Crystal record: NiCuIn (I4mm)

NiCuIn was derived from NiCuAl (I4mm; itself made from Cu by substitution) by replacing Al by In.

How was it computed?
PBEsol: plane-wave DFT (our DFT code), gave the structure
MACE-MPA-0: machine-learned potential, relaxed for itself

Computing times, on virtual CPUs of a shared Intel Xeon (Granite Rapids) server
Method | k-points | One run
PBEsol (our DFT code) | 13×13×13 | 67 s on 1 CPU
MACE-MPA-0 | n/a | under 1 s on 1 CPU
One run is the wall time to compute the 3-atom cell from scratch, at fixed geometry with those k-points, plus any analysis of its bands, orbitals and charges, which differs between methods.

A machine-learned potential finds that this structure, once disturbed, distorts and gains at least 9 meV per atom. The properties listed below are for a state with no moment on Ni. The plasma energy is the unscreened one, from the bands' slopes on the Fermi surface, which was sampled on a fine grid of its own, and not on the k-mesh. It is not the plasmon's energy, which is shifted by transitions between bands. Among metals that have been measured, Drude fits to optical data mostly come within 10% of such values for simple and noble metals. They are up to about 40% lower for transition metals and their compounds, and lower still for strongly correlated ones. The mean over directions is a root mean square. The product ρλ of resistivity and mean free path follows from the Fermi surface alone, which was sampled on a fine grid of its own, and not on the k-mesh. It assumes one mean free path λ for all electrons, and gives neither ρ nor λ by itself. The smaller it is, the less resistivity a thin film's or wire's surfaces add. As a guide to real films it is rough: among metals that have been measured, fits to resistivity against thickness match it for some, and are larger for most, at times tenfold. The mean over directions is a harmonic one.

Where are the atoms?
The crystal is tetragonal (I4mm). Its primitive cell in JSON:
{"lattice_angstrom": [[0.0, -3.1284, 0.0], [-3.1284, 0.0, 0.0], [1.5642, -1.5642, -4.2424]], "species": ["In", "Ni", "Cu"], "fractional": [[0.664, 0.336, 0.672], [0.9894, 0.0106, 0.0212], [0.3466, 0.6534, 0.3068]]}

What does the calculation predict?
Property | PBEsol | MACE-MPA-0
Formation energy (eV/atom) | −0.014 | −0.010
Volume per atom (Å³) | 13.84 | 14.48
Drude plasma energy (mean over directions), in eV | 6.87 | n/a
Resistivity times mean free path, ρλ (mean over directions), in 10⁻¹⁶ Ω m² | 7.72 | n/a

It has no band gap in PBEsol. BLYP in the program VASP disagrees on the volume per atom, giving 15.62 Å³.

What has been measured?
A sample of this composition has been made, with a cell that fits P63/mmc (Kalyana Raman et al., 1964).

What is known of its stability?
At 0 K, PBEsol finds no imaginary vibration at the zone centre, though MACE-MPA-0 finds it unstable, with imaginary vibration in a supercell of 24 atoms (down to 27i cm⁻¹).